Crystal record: Li4CaHgSn2 (R-3m)

Li4CaHgSn2 was modelled from Li4CaCdGe2 (R-3m; itself made from Li2CaGe by substitution) by replacing Ge by Sn, then replacing Cd by Hg.

Structure relaxed by PBE in the program VASP. Relaxed separately: the machine-learned potential MACE-MPA-0 and r2SCAN+D3(BJ) (VASP).

Computing times, on virtual CPUs of a shared server
Method | k-points | One run
PBE (VASP) | 10×10×10 | 4.1 min on 2 CPUs
r2SCAN+D3(BJ) (VASP) | 10×10×10 | 2.8 min on 12 CPUs
MACE-MPA-0 | n/a | under 1 s on 1 CPU
One run is the wall time to compute the 8-atom cell from scratch, at fixed geometry with those k-points, plus any analysis of its bands, orbitals and charges, which differs between methods.

A machine-learned potential finds that this structure, once disturbed, distorts and gains at least 10 meV per atom. The density of states is a broadened average over interpolated bands, and can be 20% or more from the value at the Fermi level itself.

data_Li4CaHgSn2
_symmetry_space_group_name_H-M 'R-3m'
_symmetry_Int_Tables_number 166
_cell_length_a 4.86
_cell_length_b 4.86
_cell_length_c 24.659
_cell_angle_alpha 90
_cell_angle_beta 90
_cell_angle_gamma 120
loop_
_atom_site_label
_atom_site_fract_x
_atom_site_fract_y
_atom_site_fract_z
Li1 0 0 0.3915
Li2 0 0 0.1324
Ca1 0 0 0
Sn1 0 0 0.2593
Hg1 0 0 0.5

Property | Method and value
Formation energy (eV/atom) | PBE gives −0.417, MACE-MPA-0 gives −0.421
Volume per atom (Å³) | PBE gives 21.01, MACE-MPA-0 gives 20.98, r2SCAN+D3(BJ) gives 19.94
Bulk modulus (GPa) | MACE-MPA-0 gives 28
Density of states at E_F (states/eV per atom) | PBE gives 0.36, r2SCAN+D3(BJ) gives 0.31

It has no band gap in PBE.

At 0 K, MACE-MPA-0 finds a vibration that is very soft or unstable.